Relaxed structures: HfO2

Films of HfO2 with (100) faces were cut to different thicknesses. Each has the bulk's composition, and bare surfaces. The in-plane lattice was held at the bulk's, and all atoms relaxed.

The (100) surface of HfO2 (Pca21), 10.6 Å film, relaxed in PBE:
24
Lattice="5.0692 0 0 0 5.1014 0 0 0 23.3675" pbc="T T F"
O 2.499 0.081 6.542
O 0.036 2.935 6.542
Hf 1.267 1.508 7.245
Hf 3.802 4.059 7.615
O 4.962 0.537 8.269
O 2.642 2.48 8.269
O 4.969 3.123 9.381
O 2.634 4.996 9.381
Hf 3.802 1.508 9.93
Hf 1.267 4.059 10.575
O 0.12 0.606 11.112
O 2.415 2.411 11.113
O 0.12 3.157 12.255
O 2.415 4.961 12.255
Hf 1.267 1.508 12.792
Hf 3.802 4.059 13.437
O 4.969 0.572 13.986
O 2.634 2.445 13.987
O 4.962 3.087 15.098
O 2.642 5.031 15.098
Hf 3.802 1.508 15.752
Hf 1.267 4.059 16.122
O 0.036 0.384 16.825
O 2.499 2.632 16.825

The (100) surface of HfO2 (Pca21), 13.2 Å film, relaxed in PBE:
30
Lattice="5.0692 0 0 0 5.1014 0 0 0 26.0145" pbc="T T F"
O 2.5 0.079 6.425
O 0.037 2.937 6.425
Hf 1.268 1.508 7.124
Hf 3.803 4.059 7.499
O 4.961 0.54 8.148
O 2.645 2.477 8.148
O 4.969 3.127 9.268
O 2.636 4.991 9.267
Hf 3.802 1.508 9.807
Hf 1.268 4.059 10.468
O 0.124 0.614 10.99
O 2.411 2.403 10.99
O 0.124 3.169 12.153
O 2.411 4.949 12.153
Hf 1.267 1.508 12.656
Hf 3.802 4.059 13.358
O 4.945 0.619 13.862
O 2.658 2.398 13.862
O 4.945 3.164 15.025
O 2.658 4.954 15.025
Hf 3.801 1.508 15.547
Hf 1.267 4.059 16.208
O 0.1 0.576 16.747
O 2.434 2.44 16.747
O 0.108 3.091 17.866
O 2.424 5.027 17.867
Hf 1.266 1.508 18.515
Hf 3.801 4.059 18.891
O 5.032 0.386 19.59
O 2.57 2.63 19.59
